Relaxed structures: RbLiTa2O6

In RbLiTa2O6, every Rb atom was replaced by Na or Cs. Each began in the structure of RbLiTa2O6, and the atoms and the lattice relaxed within its symmetry.

CsLiTa2O6 (R32), held on the lattice of RbLiTa2O6, relaxed in PBEsol (Quantum ESPRESSO):
{"group": "R32", "cell": {"a": 5.57, "c": 13.817}, "sites": [["Cs", "3b", 0, 0, 0.5], ["Li", "3a", 0, 0, 0], ["O", "9d", 0, 0.5624, 0], ["O", "9e", 0, 0.4887, 0.5], ["Ta", "6c", 0, 0, 0.2507]]}
